Relaxed structures: Ga4P3As

In Ga4P3As, every P atom was replaced by N or Sb. Each began in the structure of Ga4P3As, and the atoms and the lattice relaxed within its symmetry.

Ga4N3As (Cm), relaxed in PBE (VASP):
{"group": "Cm", "cell": {"a": 12.79, "b": 3.392, "c": 5.993, "beta": 117.44}, "sites": [["As", "2a", 0.3166, 0, 0.6489], ["Ga", "2a", 0.023, 0.5, 0.847], ["Ga", "2a", 0.2268, 0.5, 0.3589], ["Ga", "2a", 0.2501, 0, 0.9505], ["Ga", "2a", 0.4982, 0.5, 0.3342], ["N", "2a", 0.0526, 0.5, 0.2178], ["N", "2a", 0.0741, 0, 0.7434], ["N", "2a", 0.3107, 0.5, 0.1513]]}

Ga4Sb3As (Cm), relaxed in PBE (VASP):
{"group": "Cm", "cell": {"a": 16.006, "b": 4.311, "c": 7.445, "beta": 117.67}, "sites": [["As", "2a", 0.3128, 0, 0.6477], ["Ga", "2a", 0.0005, 0, 0.3323], ["Ga", "2a", 0.2506, 0, 0.9049], ["Ga", "2a", 0.2567, 0.5, 0.4345], ["Ga", "2a", 0.4922, 0, 0.8281], ["Sb", "2a", 0.0601, 0, 0.728], ["Sb", "2a", 0.0661, 0.5, 0.2331], ["Sb", "2a", 0.313, 0.5, 0.1435]]}
